Computed properties of Pb2HfRuO6 (I4/m)

Pb2HfRuO6 was built from Sr2HfTiO6 (I4/m; itself made from SrTiO3 by substitution) by replacing Sr by Pb, then replacing Ti by Ru.

How was it computed?
Structure relaxed by PBEsol in the program VASP. Relaxed separately: the machine-learned potential MACE-MPA-0.

Computing times, on virtual CPUs of a shared server
Method | k-points | One run
PBEsol (VASP) | 8×8×8 | 2.4 min on 6 CPUs
MACE-MPA-0 | n/a | under 1 s on 1 CPU
One run is the wall time to compute the 10-atom cell from scratch, at fixed geometry with those k-points, plus any analysis of its bands, orbitals and charges, which differs between methods.

The density of states is a broadened average over interpolated bands, and can be 20% or more from the value at the Fermi level itself. PBEsol often misses the gap of magnetic compounds like this one. The spins were started parallel, and another order may lie lower.

Where are the atoms?
Tetragonal, I4/m (No. 87), with a = 5.644 Å, c = 8.071 Å
O 8h (0.219, 0.292, 0), 4e (0, 0, 0.255)
Ru 2b (0, 0, 1/2)
Pb 4d (0, 1/2, 1/4)
Hf 2a (0, 0, 0)

What is known of its stability?
At 0 K, MACE-MPA-0 finds it unstable, with imaginary vibration at the zone centre (down to 44i cm⁻¹).

What does the calculation predict?
Property | PBEsol | MACE-MPA-0
Formation energy (eV/atom) | −1.857 | −1.918
Spin moment per atom (μB) | 0.20 | n/a
Volume per atom (Å³) | 12.86 | 13.48
Density of states at E_F (states/eV per atom) | 0.30 | n/a

It has no band gap in PBEsol, and the states at the Fermi level are mainly Ru d and O p.